Relaxed structures: SnSiC2

In SnSiC2, one Sn atom in 8 was replaced by Ga or Pb. All runs used one cell of 32 atoms, in which the atoms and the lattice relaxed.

Ga substituting for Sn in SnSiC2 (I-42d), 1 in 8, relaxed in PBE (GPAW) (doubtful):
{"group": "I-4", "cell": {"a": 6.678, "c": 18.589}, "sites": [["C", "8g", 0.0242, 0.725, 0.5626], ["C", "8g", 0.0243, 0.226, 0.3134], ["C", "8g", 0.0255, 0.2246, 0.8123], ["C", "8g", 0.0257, 0.7317, 0.06], ["Ga", "2a", 0, 0, 0], ["Si", "4e", 0, 0, 0.2508], ["Si", "4f", 0, 0.5, 0], ["Si", "8g", 0.2477, 0.7509, 0.1237], ["Sn", "2b", 0, 0, 0.5], ["Sn", "2c", 0, 0.5, 0.25], ["Sn", "2d", 0, 0.5, 0.75], ["Sn", "8g", 0.2458, 0.2473, 0.1232]]}

Pb substituting for Sn in SnSiC2 (I-42d), 1 in 8, relaxed in PBE (GPAW):
{"group": "I-4", "cell": {"a": 6.731, "c": 18.665}, "sites": [["C", "8g", 0.0252, 0.2251, 0.8128], ["C", "8g", 0.0254, 0.7247, 0.5624], ["C", "8g", 0.0255, 0.2234, 0.3117], ["C", "8g", 0.0256, 0.7171, 0.0648], ["Pb", "2a", 0, 0, 0], ["Si", "4e", 0, 0, 0.2493], ["Si", "4f", 0, 0.5, 0.0002], ["Si", "8g", 0.2488, 0.751, 0.6255], ["Sn", "2b", 0, 0, 0.5], ["Sn", "2c", 0, 0.5, 0.25], ["Sn", "2d", 0, 0.5, 0.75], ["Sn", "8g", 0.2489, 0.751, 0.3745]]}
